Relaxed structures: AuSn4

In AuSn4, every Sn atom was replaced by Si or Ge. Each began in the structure of AuSn4, and the atoms and the lattice relaxed within its symmetry.

AuSn4 (Ccce), relaxed in rSCAN (VASP):
{"group": "Ccce", "origin": 2, "cell": {"a": 6.597, "b": 11.869, "c": 6.494}, "sites": [["Au", "4b", 0, 0.25, 0.75], ["Sn", "16i", 0.1657, 0.1195, 0.0854]]}

AuSn4 (Ccce), relaxed in MS-PBEl (VASP):
{"group": "Ccce", "origin": 2, "cell": {"a": 6.553, "b": 11.837, "c": 6.489}, "sites": [["Au", "4b", 0, 0.25, 0.75], ["Sn", "16i", 0.167, 0.1204, 0.0835]]}

AuSn4 (Ccce), relaxed in HSE06 (our DFT code):
{"group": "Ccce", "origin": 2, "cell": {"a": 6.603, "b": 11.791, "c": 6.499}, "sites": [["Au", "4b", 0, 0.25, 0.75], ["Sn", "16i", 0.1639, 0.1196, 0.0853]]}

AuSn4 (Ccce), relaxed in HSE03 (our DFT code):
{"group": "Ccce", "origin": 2, "cell": {"a": 6.616, "b": 11.826, "c": 6.503}, "sites": [["Au", "4b", 0, 0.25, 0.75], ["Sn", "16i", 0.1643, 0.1195, 0.085]]}

AuSn4 (Ccce), relaxed in optB88-vdW (CP2K):
{"group": "Ccce", "origin": 2, "cell": {"a": 6.799, "b": 12.246, "c": 6.677}, "sites": [["Au", "4b", 0, 0.25, 0.75], ["Sn", "16i", 0.1671, 0.1198, 0.0845]]}

AuSi4 (Ccce), unstable to distortion according to a learned potential, relaxed in r2SCAN (our DFT code):
{"group": "Ccce", "origin": 2, "cell": {"a": 5.597, "b": 10.298, "c": 5.639}, "sites": [["Au", "4b", 0, 0.25, 0.75], ["Si", "16i", 0.1541, 0.1052, 0.0984]]}

AuSi4 (Ccce), unstable to distortion according to a learned potential, relaxed in LDA (GPAW):
{"group": "Ccce", "origin": 2, "cell": {"a": 5.578, "b": 10.114, "c": 5.609}, "sites": [["Au", "4b", 0, 0.25, 0.75], ["Si", "16i", 0.152, 0.1061, 0.0968]]}

AuSi4 (Ccce), unstable to distortion according to a learned potential, relaxed in rSCAN (VASP):
{"group": "Ccce", "origin": 2, "cell": {"a": 5.6, "b": 10.266, "c": 5.634}, "sites": [["Au", "4b", 0, 0.25, 0.75], ["Si", "16i", 0.1536, 0.105, 0.0987]]}

AuSi4 (Ccce), unstable to distortion according to a learned potential, relaxed in MS-PBEl (VASP):
{"group": "Ccce", "origin": 2, "cell": {"a": 5.593, "b": 10.097, "c": 5.619}, "sites": [["Au", "4b", 0, 0.25, 0.75], ["Si", "16i", 0.1523, 0.1066, 0.0984]]}

AuSi4 (Ccce), unstable to distortion according to a learned potential, relaxed in HSE06 (our DFT code):
{"group": "Ccce", "origin": 2, "cell": {"a": 5.61, "b": 10.181, "c": 5.626}, "sites": [["Au", "4b", 0, 0.25, 0.75], ["Si", "16i", 0.1534, 0.1065, 0.0984]]}

AuSi4 (Ccce), unstable to distortion according to a learned potential, relaxed in HSE03 (our DFT code):
{"group": "Ccce", "origin": 2, "cell": {"a": 5.614, "b": 10.196, "c": 5.632}, "sites": [["Au", "4b", 0, 0.25, 0.75], ["Si", "16i", 0.1532, 0.1063, 0.0981]]}

AuSi4 (Ccce), unstable to distortion according to a learned potential, relaxed in optB88-vdW (CP2K):
{"group": "Ccce", "origin": 2, "cell": {"a": 5.707, "b": 10.392, "c": 5.709}, "sites": [["Au", "4b", 0, 0.25, 0.75], ["Si", "16i", 0.159, 0.1064, 0.1054]]}

AuGe4 (Ccce), relaxed in r2SCAN (our DFT code):
{"group": "Ccce", "origin": 2, "cell": {"a": 6.008, "b": 10.759, "c": 5.897}, "sites": [["Au", "4b", 0, 0.25, 0.75], ["Ge", "16i", 0.1628, 0.1111, 0.1]]}

AuGe4 (Ccce), relaxed in PBEsol (our DFT code):
{"group": "Ccce", "origin": 2, "cell": {"a": 5.987, "b": 10.579, "c": 5.895}, "sites": [["Au", "4b", 0, 0.25, 0.75], ["Ge", "16i", 0.1585, 0.112, 0.0952]]}

AuGe4 (Ccce), relaxed in LDA (GPAW):
{"group": "Ccce", "origin": 2, "cell": {"a": 5.927, "b": 10.507, "c": 5.861}, "sites": [["Au", "4b", 0, 0.25, 0.75], ["Ge", "16i", 0.1577, 0.1116, 0.0949]]}

AuGe4 (Ccce), relaxed in rSCAN (VASP):
{"group": "Ccce", "origin": 2, "cell": {"a": 6.018, "b": 10.732, "c": 5.911}, "sites": [["Au", "4b", 0, 0.25, 0.75], ["Ge", "16i", 0.1619, 0.1113, 0.0992]]}

AuGe4 (Ccce), relaxed in MS-PBEl (VASP):
{"group": "Ccce", "origin": 2, "cell": {"a": 5.987, "b": 10.599, "c": 5.894}, "sites": [["Au", "4b", 0, 0.25, 0.75], ["Ge", "16i", 0.1581, 0.1121, 0.0971]]}

AuGe4 (Ccce), relaxed in HSE06 (our DFT code):
{"group": "Ccce", "origin": 2, "cell": {"a": 6.015, "b": 10.641, "c": 5.921}, "sites": [["Au", "4b", 0, 0.25, 0.75], ["Ge", "16i", 0.1591, 0.1119, 0.0961]]}

AuGe4 (Ccce), relaxed in HSE03 (our DFT code):
{"group": "Ccce", "origin": 2, "cell": {"a": 6.029, "b": 10.665, "c": 5.926}, "sites": [["Au", "4b", 0, 0.25, 0.75], ["Ge", "16i", 0.1594, 0.1119, 0.0963]]}

AuGe4 (Ccce), relaxed in optB88-vdW (CP2K):
{"group": "Ccce", "origin": 2, "cell": {"a": 6.209, "b": 10.917, "c": 6.105}, "sites": [["Au", "4b", 0, 0.25, 0.75], ["Ge", "16i", 0.1616, 0.1135, 0.0979]]}
